Ta4GeC3 (P-43m)

This crystal was derived from SiC (F-43m) by replacing 25% of the C by Ge in an ordered pattern, then replacing Si by Ta.

Method
Structure relaxed by PBEsol in the program VASP. Relaxed separately: the machine-learned potential MACE-MPA-0.

Computing times, on virtual CPUs of a shared server
Method | k-points | One run
PBEsol (VASP) | 8×8×8 | 99 s on 1 CPU
MACE-MPA-0 | n/a | under 1 s on 1 CPU
One run is the wall time to compute the 8-atom cell from scratch, at fixed geometry with those k-points, plus any analysis of its bands, orbitals and charges, which differs between methods.

The density of states is a broadened average over interpolated bands, and can be 20% or more from the value at the Fermi level itself. The formation energy's elemental references include diamond-cubic C.

Structure
Cubic, P-43m (No. 215), with a = 5.032 Å
Ge 1a (0, 0, 0)
C 3c (0, 1/2, 1/2)
Ta 4e (0.290, 0.290, 0.710)

Properties
Formation energy (eV/atom): PBEsol gives 0.166, MACE-MPA-0 gives 0.226
Volume per atom (Å³): PBEsol gives 15.93, MACE-MPA-0 gives 16.33
Density of states at E_F (states/eV per atom): PBEsol gives 0.37

It has no band gap in PBEsol, and the states at the Fermi level are mainly Ta d.

Stability
At 0 K, MACE-MPA-0 finds it unstable against strain. In PBEsol it is unstable against its elements.